Relaxed structures: Nb3AsP2

Biaxial strain was applied to Nb3AsP2 in the (001) plane. Positive strain is tensile. Indices refer to the conventional cell of the ordered crystal (C2). On the tetragonal axes of the simpler crystal in which P and As aren't told apart, (001) is of the type {110}. The atoms and the rest of the lattice relaxed, so that the only stress is the imposed one.

Nb3AsP2 (C2), -1.6% biaxial strain in the (001) plane, relaxed in r2SCAN (VASP):
{"group": "C2", "cell": {"a": 4.702, "b": 11.357, "c": 7.568, "beta": 107.59}, "sites": [["As", "4c", 0.1661, 0.4995, 0.8352], ["Nb", "2a", 0, 0.1719, 0], ["Nb", "2b", 0, 0.4149, 0.5], ["Nb", "4c", 0.1626, 0.9135, 0.8277], ["Nb", "4c", 0.1735, 0.6687, 0.3358], ["P", "2a", 0, 0.7498, 0], ["P", "2b", 0, 0.9986, 0.5], ["P", "4c", 0.1698, 0.2485, 0.3344]]}

Nb3AsP2 (C2), -1.6% biaxial strain in the (001) plane, relaxed in PBEsol (VASP):
{"group": "C2", "cell": {"a": 4.676, "b": 11.201, "c": 7.525, "beta": 107.56}, "sites": [["As", "4c", 0.1659, 0.4992, 0.8354], ["Nb", "2a", 0, 0.1723, 0], ["Nb", "2b", 0, 0.4154, 0.5], ["Nb", "4c", 0.1621, 0.914, 0.8276], ["Nb", "4c", 0.1737, 0.6689, 0.3357], ["P", "2a", 0, 0.7493, 0], ["P", "2b", 0, 0.9984, 0.5], ["P", "4c", 0.1703, 0.2481, 0.3345]]}

Nb3AsP2 (C2), -0.8% biaxial strain in the (001) plane, relaxed in r2SCAN (VASP):
{"group": "C2", "cell": {"a": 4.74, "b": 11.45, "c": 7.55, "beta": 107.81}, "sites": [["As", "4c", 0.1662, 0.4996, 0.8352], ["Nb", "2a", 0, 0.1718, 0], ["Nb", "2b", 0, 0.4147, 0.5], ["Nb", "4c", 0.1626, 0.9135, 0.8276], ["Nb", "4c", 0.1735, 0.6686, 0.3357], ["P", "2a", 0, 0.7499, 0], ["P", "2b", 0, 0.9987, 0.5], ["P", "4c", 0.1697, 0.2487, 0.3344]]}

Nb3AsP2 (C2), -0.8% biaxial strain in the (001) plane, relaxed in PBEsol (VASP):
{"group": "C2", "cell": {"a": 4.714, "b": 11.292, "c": 7.506, "beta": 107.75}, "sites": [["As", "4c", 0.1661, 0.4993, 0.8354], ["Nb", "2a", 0, 0.1723, 0], ["Nb", "2b", 0, 0.415, 0.5], ["Nb", "4c", 0.1623, 0.9138, 0.8275], ["Nb", "4c", 0.1736, 0.669, 0.3356], ["P", "2a", 0, 0.7495, 0], ["P", "2b", 0, 0.9985, 0.5], ["P", "4c", 0.1701, 0.2482, 0.3345]]}

Nb3AsP2 (C2), +0.8% biaxial strain in the (001) plane, relaxed in r2SCAN (VASP):
{"group": "C2", "cell": {"a": 4.816, "b": 11.634, "c": 7.518, "beta": 108.26}, "sites": [["As", "4c", 0.1664, 0.4998, 0.8352], ["Nb", "2a", 0, 0.1715, 0], ["Nb", "2b", 0, 0.4142, 0.5], ["Nb", "4c", 0.1627, 0.9133, 0.8274], ["Nb", "4c", 0.1735, 0.6683, 0.3356], ["P", "2a", 0, 0.7502, 0], ["P", "2b", 0, 0.999, 0.5], ["P", "4c", 0.1695, 0.249, 0.3343]]}

Nb3AsP2 (C2), +0.8% biaxial strain in the (001) plane, relaxed in PBEsol (VASP):
{"group": "C2", "cell": {"a": 4.79, "b": 11.474, "c": 7.476, "beta": 108.17}, "sites": [["As", "4c", 0.1662, 0.4995, 0.8354], ["Nb", "2a", 0, 0.1721, 0], ["Nb", "2b", 0, 0.4144, 0.5], ["Nb", "4c", 0.1624, 0.9134, 0.8274], ["Nb", "4c", 0.1736, 0.6687, 0.3354], ["P", "2a", 0, 0.7499, 0], ["P", "2b", 0, 0.9988, 0.5], ["P", "4c", 0.1698, 0.2486, 0.3344]]}

Nb3AsP2 (C2), +1.6% biaxial strain in the (001) plane, relaxed in r2SCAN (VASP):
{"group": "C2", "cell": {"a": 4.855, "b": 11.727, "c": 7.502, "beta": 108.49}, "sites": [["As", "4c", 0.1665, 0.4999, 0.8352], ["Nb", "2a", 0, 0.1713, 0], ["Nb", "2b", 0, 0.414, 0.5], ["Nb", "4c", 0.1628, 0.9132, 0.8273], ["Nb", "4c", 0.1735, 0.6682, 0.3355], ["P", "2a", 0, 0.7504, 0], ["P", "2b", 0, 0.9991, 0.5], ["P", "4c", 0.1694, 0.2492, 0.3343]]}

Nb3AsP2 (C2), +1.6% biaxial strain in the (001) plane, relaxed in PBEsol (VASP):
{"group": "C2", "cell": {"a": 4.828, "b": 11.565, "c": 7.462, "beta": 108.39}, "sites": [["As", "4c", 0.1663, 0.4997, 0.8354], ["Nb", "2a", 0, 0.1719, 0], ["Nb", "2b", 0, 0.4141, 0.5], ["Nb", "4c", 0.1624, 0.9133, 0.8273], ["Nb", "4c", 0.1737, 0.6685, 0.3353], ["P", "2a", 0, 0.7501, 0], ["P", "2b", 0, 0.999, 0.5], ["P", "4c", 0.1697, 0.2489, 0.3344]]}

Nb3AsP2 (C2), +1.6% biaxial strain in the (001) plane, other dimensions held, relaxed in r2SCAN (VASP):
{"group": "C2", "cell": {"a": 4.855, "b": 11.727, "c": 7.547, "beta": 108.31}, "sites": [["As", "4c", 0.1664, 0.4999, 0.8352], ["Nb", "2a", 0, 0.1714, 0], ["Nb", "2b", 0, 0.4142, 0.5], ["Nb", "4c", 0.1628, 0.9133, 0.8273], ["Nb", "4c", 0.1735, 0.6682, 0.3356], ["P", "2a", 0, 0.7503, 0], ["P", "2b", 0, 0.999, 0.5], ["P", "4c", 0.1694, 0.2491, 0.3343]]}

Nb3AsP2 (C2), +1.6% biaxial strain in the (001) plane, other dimensions held, relaxed in PBEsol (VASP):
{"group": "C2", "cell": {"a": 4.828, "b": 11.565, "c": 7.502, "beta": 108.23}, "sites": [["As", "4c", 0.1663, 0.4996, 0.8353], ["Nb", "2a", 0, 0.172, 0], ["Nb", "2b", 0, 0.4142, 0.5], ["Nb", "4c", 0.1624, 0.9133, 0.8273], ["Nb", "4c", 0.1737, 0.6686, 0.3354], ["P", "2a", 0, 0.75, 0], ["P", "2b", 0, 0.9989, 0.5], ["P", "4c", 0.1697, 0.2488, 0.3344]]}
